Crystal record: Zn2Hg4S3Te3 (P3m1)

This crystal was built from Cd2Hg4S3Te3 (P3m1; itself made from HgTe by substitution) by replacing Cd by Zn.

Method
VASP relaxed the cell in PBEsol, with PBE PAW potentials (S, Zn, Te, Hg), a 450 eV cutoff, Gaussian smearing of 0.02 eV. A copy was also relaxed with the machine-learned potential PET-MAD-S 1.6.

Computing times, on virtual CPUs of a shared server
Method | k-points | One run
PBEsol (VASP) | 7×7×1 | 2.7 min on 1 CPU
PET-MAD-S 1.6 | n/a | under 1 s on 1 CPU
One run is the wall time to compute the 12-atom cell from scratch, at fixed geometry with those k-points, plus any analysis of its bands, orbitals and charges, which differs between methods.

A machine-learned potential finds that this structure, once disturbed, distorts and gains at least 26 meV per atom. The formation energy's elemental references include the S8 molecule.

Structure
Trigonal, P3m1 (No. 156), with a = 4.247 Å, c = 21.245 Å
S 1c (2/3, 1/3, 0.5193), 1a (0, 0, 0.3604), 1b (1/3, 2/3, 0.2243)
Zn 1b (1/3, 2/3, 0.3333), 1c (2/3, 1/3, 0.1977)
Te 1a (0, 0, 0.8858), 1b (1/3, 2/3, 0.6967), 1c (2/3, 1/3, 0.0743)
Hg 1a (0, 0, 0.0151), 1b (1/3, 2/3, 0.8259), 1c (2/3, 1/3, 0.6368), 1a (0, 0, 0.4804)

Properties
Formation energy (eV/atom): PBEsol gives −0.229, PET-MAD-S 1.6 gives −0.337
Volume per atom (Å³): PBEsol gives 27.66, PET-MAD-S 1.6 gives 28.21
Bulk modulus (GPa): PET-MAD-S 1.6 gives 48

It has no band gap in PBEsol.

Stability
At 0 K, PET-MAD-S 1.6 finds no imaginary vibration in a supercell of 48 atoms.